Relaxed structures: TiGeO4

One point defect at a time was put into TiGeO4: Ti vacancy; Ge vacancy. The perfect cell has 48 atoms. Its lattice was held, and the atoms relaxed.

TiGeO4 (I41md), relaxed in r2SCAN+D3(BJ):
{"group": "I4_1md", "cell": {"a": 6.331, "c": 5.866}, "sites": [["Ge", "4a", 0, 0, 0.5022], ["O", "8b", 0, 0.3041, 0.5076], ["O", "8b", 0, 0.3057, 0.9918], ["Ti", "4a", 0, 0, 0.9991]]}

A neutral Ti vacancy in TiGeO4 (I41md), 48-atom cell, spin-polarized, relaxed in r2SCAN:
{"group": "Fmm2", "cell": {"a": 12.699, "b": 12.699, "c": 11.748}, "sites": [["Ge", "4a", 0, 0, 0.1195], ["Ge", "4a", 0, 0, 0.6185], ["Ge", "8b", 0.25, 0.25, 0.3732], ["Ge", "8c", 0, 0.2468, 0.0001], ["Ge", "8d", 0.2436, 0, 0.2472], ["O", "8c", 0, 0.1495, 0.6228], ["O", "8c", 0, 0.1524, 0.1218], ["O", "8c", 0, 0.1526, 0.3815], ["O", "8c", 0, 0.154, 0.8801], ["O", "8d", 0.0967, 0, 0.2458], ["O", "8d", 0.0983, 0, 0.5017], ["O", "8d", 0.1022, 0, 0.7392], ["O", "8d", 0.1028, 0, 0.014], ["O", "16e", 0.1526, 0.2498, 0.4961], ["O", "16e", 0.1531, 0.2499, 0.7537], ["O", "16e", 0.2484, 0.0981, 0.6294], ["O", "16e", 0.2498, 0.0985, 0.8684], ["Ti", "4a", 0, 0, 0.3782], ["Ti", "8b", 0.25, 0.25, 0.1252], ["Ti", "8c", 0, 0.2371, 0.7599], ["Ti", "8d", 0.2405, 0, 0.9964]]}

A neutral Ti vacancy in TiGeO4 (I41md), 48-atom cell, spin-polarized, relaxed in PBEsol:
{"group": "Fmm2", "cell": {"a": 12.715, "b": 12.715, "c": 11.767}, "sites": [["Ge", "4a", 0, 0, 0.1216], ["Ge", "4a", 0, 0, 0.6219], ["Ge", "8b", 0.25, 0.25, 0.3732], ["Ge", "8c", 0, 0.2464, 0], ["Ge", "8d", 0.2481, 0, 0.2478], ["O", "8c", 0, 0.1521, 0.6202], ["O", "8c", 0, 0.1521, 0.1236], ["O", "8c", 0, 0.1529, 0.3795], ["O", "8c", 0, 0.1534, 0.8803], ["O", "8d", 0.0983, 0, 0.5016], ["O", "8d", 0.0984, 0, 0.2477], ["O", "8d", 0.1026, 0, 0.7356], ["O", "8d", 0.104, 0, 0.0156], ["O", "16e", 0.1531, 0.2495, 0.9967], ["O", "16e", 0.1532, 0.2498, 0.7529], ["O", "16e", 0.2479, 0.0979, 0.6286], ["O", "16e", 0.2497, 0.0986, 0.8696], ["Ti", "4a", 0, 0, 0.3782], ["Ti", "8b", 0.25, 0.25, 0.1259], ["Ti", "8c", 0, 0.2354, 0.7585], ["Ti", "8d", 0.2418, 0, 0.9961]]}

A neutral Ti vacancy in TiGeO4 (I41md), 48-atom cell, spin-polarized, relaxed in r2SCAN+D3(BJ):
{"group": "Fmm2", "cell": {"a": 12.663, "b": 12.663, "c": 11.732}, "sites": [["Ge", "4a", 0, 0, 0.1197], ["Ge", "4a", 0, 0, 0.6187], ["Ge", "8b", 0.25, 0.25, 0.3733], ["Ge", "8c", 0, 0.2463, 0.0001], ["Ge", "8d", 0.2438, 0, 0.2473], ["O", "8c", 0, 0.1494, 0.6227], ["O", "8c", 0, 0.1524, 0.1221], ["O", "8c", 0, 0.1528, 0.3816], ["O", "8c", 0, 0.1532, 0.88], ["O", "8d", 0.0969, 0, 0.2459], ["O", "8d", 0.0985, 0, 0.5018], ["O", "8d", 0.1022, 0, 0.7396], ["O", "8d", 0.1027, 0, 0.0137], ["O", "16e", 0.1525, 0.25, 0.496], ["O", "16e", 0.1531, 0.2499, 0.7537], ["O", "16e", 0.2483, 0.098, 0.6294], ["O", "16e", 0.2499, 0.0986, 0.8683], ["Ti", "4a", 0, 0, 0.3781], ["Ti", "8b", 0.25, 0.25, 0.1252], ["Ti", "8c", 0, 0.237, 0.7597], ["Ti", "8d", 0.2408, 0, 0.9962]]}

A neutral Ge vacancy in TiGeO4 (I41md), 48-atom cell, spin-polarized, relaxed in r2SCAN:
{"group": "Fmm2", "cell": {"a": 12.699, "b": 12.699, "c": 11.748}, "sites": [["Ge", "4a", 0, 0, 0.2462], ["Ge", "8b", 0.25, 0.25, 0.0001], ["Ge", "8c", 0, 0.2447, 0.3761], ["Ge", "8d", 0.2474, 0, 0.1235], ["O", "8c", 0, 0.0958, 0.1259], ["O", "8c", 0, 0.0979, 0.3685], ["O", "8c", 0, 0.1054, 0.6142], ["O", "8c", 0, 0.1112, 0.8874], ["O", "8d", 0.1472, 0, 0.2447], ["O", "8d", 0.1496, 0, 0.5111], ["O", "8d", 0.1536, 0, 0.003], ["O", "8d", 0.1617, 0, 0.7449], ["O", "16e", 0.0972, 0.2499, 0.2549], ["O", "16e", 0.0993, 0.2461, 0.499], ["O", "16e", 0.2475, 0.1527, 0.1217], ["O", "16e", 0.2498, 0.1534, 0.8803], ["Ti", "4a", 0, 0, 0.5004], ["Ti", "4a", 0, 0, 0.9823], ["Ti", "8b", 0.25, 0.25, 0.2517], ["Ti", "8c", 0, 0.2403, 0.1297], ["Ti", "8d", 0.241, 0, 0.8685]]}

A neutral Ge vacancy in TiGeO4 (I41md), 48-atom cell, spin-polarized, relaxed in PBEsol:
{"group": "Fmm2", "cell": {"a": 12.715, "b": 12.715, "c": 11.767}, "sites": [["Ge", "4a", 0, 0, 0.2471], ["Ge", "8b", 0.25, 0.25, 0.4994], ["Ge", "8c", 0, 0.244, 0.3771], ["Ge", "8d", 0.2487, 0, 0.1218], ["O", "8c", 0, 0.0967, 0.1264], ["O", "8c", 0, 0.0973, 0.3713], ["O", "8c", 0, 0.1083, 0.6114], ["O", "8c", 0, 0.1118, 0.8896], ["O", "8d", 0.1483, 0, 0.2453], ["O", "8d", 0.1526, 0, 0.0025], ["O", "8d", 0.1531, 0, 0.5033], ["O", "8d", 0.1609, 0, 0.7431], ["O", "16e", 0.0978, 0.249, 0.2557], ["O", "16e", 0.0997, 0.2476, 0.4994], ["O", "16e", 0.2482, 0.1529, 0.1215], ["O", "16e", 0.2485, 0.1534, 0.8789], ["Ti", "4a", 0, 0, 0.5106], ["Ti", "4a", 0, 0, 0.9858], ["Ti", "8b", 0.25, 0.25, 0.2512], ["Ti", "8c", 0, 0.2455, 0.1321], ["Ti", "8d", 0.2399, 0, 0.8684]]}

A neutral Ge vacancy in TiGeO4 (I41md), 48-atom cell, spin-polarized, relaxed in r2SCAN+D3(BJ):
{"group": "Fmm2", "cell": {"a": 12.663, "b": 12.663, "c": 11.732}, "sites": [["Ge", "4a", 0, 0, 0.2462], ["Ge", "8b", 0.25, 0.25, 0.0002], ["Ge", "8c", 0, 0.2447, 0.3761], ["Ge", "8d", 0.2476, 0, 0.1236], ["O", "8c", 0, 0.0958, 0.1259], ["O", "8c", 0, 0.098, 0.3685], ["O", "8c", 0, 0.105, 0.6149], ["O", "8c", 0, 0.1111, 0.8869], ["O", "8d", 0.1474, 0, 0.2448], ["O", "8d", 0.1497, 0, 0.5108], ["O", "8d", 0.1535, 0, 0.0032], ["O", "8d", 0.1607, 0, 0.7446], ["O", "16e", 0.0974, 0.2499, 0.2549], ["O", "16e", 0.0993, 0.2458, 0.4991], ["O", "16e", 0.2475, 0.1526, 0.1217], ["O", "16e", 0.2496, 0.1533, 0.8804], ["Ti", "4a", 0, 0, 0.5002], ["Ti", "4a", 0, 0, 0.9823], ["Ti", "8b", 0.25, 0.25, 0.2516], ["Ti", "8c", 0, 0.2405, 0.1298], ["Ti", "8d", 0.2405, 0, 0.8682]]}
